Relaxed structures: BaPbTa2O6

In BaPbTa2O6, every O atom was replaced by S or Se. Each began in the structure of BaPbTa2O6, and the atoms and the lattice relaxed within its symmetry.

BaPbTa2O6 (P4/mmm), relaxed in PBEsol (VASP):
{"group": "P4/mmm", "cell": {"a": 4.056, "c": 8.125}, "sites": [["Ba", "1d", 0.5, 0.5, 0.5], ["O", "1a", 0, 0, 0], ["O", "1b", 0, 0, 0.5], ["O", "4i", 0, 0.5, 0.2513], ["Pb", "1c", 0.5, 0.5, 0], ["Ta", "2g", 0, 0, 0.2494]]}

BaPbTa2O6 (P4/mmm), relaxed in vdW-DF3-opt1 (Quantum ESPRESSO):
{"group": "P4/mmm", "cell": {"a": 4.058, "c": 8.132}, "sites": [["Ba", "1d", 0.5, 0.5, 0.5], ["O", "1a", 0, 0, 0], ["O", "1b", 0, 0, 0.5], ["O", "4i", 0, 0.5, 0.2512], ["Pb", "1c", 0.5, 0.5, 0], ["Ta", "2g", 0, 0, 0.2491]]}

BaPbTa2O6 (P4/mmm), relaxed in r2SCAN+rVV10 (VASP):
{"group": "P4/mmm", "cell": {"a": 4.063, "c": 8.129}, "sites": [["Ba", "1d", 0.5, 0.5, 0.5], ["O", "1a", 0, 0, 0], ["O", "1b", 0, 0, 0.5], ["O", "4i", 0, 0.5, 0.2489], ["Pb", "1c", 0.5, 0.5, 0], ["Ta", "2g", 0, 0, 0.2484]]}

BaPbTa2S6 (P4/mmm), unstable to distortion according to a learned potential, relaxed in PBEsol (VASP):
{"group": "P4/mmm", "cell": {"a": 4.798, "c": 9.563}, "sites": [["Ba", "1d", 0.5, 0.5, 0.5], ["Pb", "1c", 0.5, 0.5, 0], ["S", "1a", 0, 0, 0], ["S", "1b", 0, 0, 0.5], ["S", "4i", 0, 0.5, 0.2455], ["Ta", "2g", 0, 0, 0.2498]]}

BaPbTa2S6 (P4/mmm), unstable to distortion according to a learned potential, relaxed in vdW-DF3-opt1 (Quantum ESPRESSO):
{"group": "P4/mmm", "cell": {"a": 4.815, "c": 9.597}, "sites": [["Ba", "1d", 0.5, 0.5, 0.5], ["Pb", "1c", 0.5, 0.5, 0], ["S", "1a", 0, 0, 0], ["S", "1b", 0, 0, 0.5], ["S", "4i", 0, 0.5, 0.2455], ["Ta", "2g", 0, 0, 0.2498]]}

BaPbTa2S6 (P4/mmm), unstable to distortion according to a learned potential, relaxed in r2SCAN+rVV10 (VASP):
{"group": "P4/mmm", "cell": {"a": 4.826, "c": 9.607}, "sites": [["Ba", "1d", 0.5, 0.5, 0.5], ["Pb", "1c", 0.5, 0.5, 0], ["S", "1a", 0, 0, 0], ["S", "1b", 0, 0, 0.5], ["S", "4i", 0, 0.5, 0.2446], ["Ta", "2g", 0, 0, 0.249]]}

BaPbTa2Se6 (P4/mmm), unstable to distortion according to a learned potential, relaxed in PBEsol (VASP):
{"group": "P4/mmm", "cell": {"a": 5.032, "c": 10.04}, "sites": [["Ba", "1d", 0.5, 0.5, 0.5], ["Pb", "1c", 0.5, 0.5, 0], ["Se", "1a", 0, 0, 0], ["Se", "1b", 0, 0, 0.5], ["Se", "4i", 0, 0.5, 0.2439], ["Ta", "2g", 0, 0, 0.2508]]}

BaPbTa2Se6 (P4/mmm), unstable to distortion according to a learned potential, relaxed in vdW-DF3-opt1 (Quantum ESPRESSO):
{"group": "P4/mmm", "cell": {"a": 5.035, "c": 10.05}, "sites": [["Ba", "1d", 0.5, 0.5, 0.5], ["Pb", "1c", 0.5, 0.5, 0], ["Se", "1a", 0, 0, 0], ["Se", "1b", 0, 0, 0.5], ["Se", "4i", 0, 0.5, 0.2446], ["Ta", "2g", 0, 0, 0.2507]]}

BaPbTa2Se6 (P4/mmm), unstable to distortion according to a learned potential, relaxed in r2SCAN+rVV10 (VASP):
{"group": "P4/mmm", "cell": {"a": 5.062, "c": 10.078}, "sites": [["Ba", "1d", 0.5, 0.5, 0.5], ["Pb", "1c", 0.5, 0.5, 0], ["Se", "1a", 0, 0, 0], ["Se", "1b", 0, 0, 0.5], ["Se", "4i", 0, 0.5, 0.2436], ["Ta", "2g", 0, 0, 0.25]]}
